Relaxed structures: Zr4CN3

Biaxial strain was applied to Zr4CN3 in the (001) plane. Positive strain is tensile. The atoms and the rest of the lattice relaxed, so that the only stress is the imposed one.

Zr4CN3 (Pm-3m), -1.5% biaxial strain in the (001) plane, relaxed in PBEsol (VASP):
{"group": "P4/mmm", "cell": {"a": 4.515, "c": 4.609}, "sites": [["C", "1a", 0, 0, 0], ["N", "1c", 0.5, 0.5, 0], ["N", "2e", 0, 0.5, 0.5], ["Zr", "1b", 0, 0, 0.5], ["Zr", "1d", 0.5, 0.5, 0.5], ["Zr", "2f", 0, 0.5, 0]]}

Zr4CN3 (Pm-3m), -3% biaxial strain in the (001) plane, relaxed in PBEsol (VASP):
{"group": "P4/mmm", "cell": {"a": 4.446, "c": 4.638}, "sites": [["C", "1a", 0, 0, 0], ["N", "1c", 0.5, 0.5, 0], ["N", "2e", 0, 0.5, 0.5], ["Zr", "1b", 0, 0, 0.5], ["Zr", "1d", 0.5, 0.5, 0.5], ["Zr", "2f", 0, 0.5, 0]]}

Zr4CN3 (Pm-3m), -4.5% biaxial strain in the (001) plane, relaxed in PBEsol (VASP):
{"group": "P4/mmm", "cell": {"a": 4.377, "c": 4.669}, "sites": [["C", "1a", 0, 0, 0], ["N", "1c", 0.5, 0.5, 0], ["N", "2e", 0, 0.5, 0.5], ["Zr", "1b", 0, 0, 0.5], ["Zr", "1d", 0.5, 0.5, 0.5], ["Zr", "2f", 0, 0.5, 0]]}

Zr4CN3 (Pm-3m), -4.5% biaxial strain in the (001) plane, other dimensions held, relaxed in PBEsol (VASP):
{"group": "P4/mmm", "cell": {"a": 4.377, "c": 4.584}, "sites": [["C", "1a", 0, 0, 0], ["N", "1c", 0.5, 0.5, 0], ["N", "2e", 0, 0.5, 0.5], ["Zr", "1b", 0, 0, 0.5], ["Zr", "1d", 0.5, 0.5, 0.5], ["Zr", "2f", 0, 0.5, 0]]}
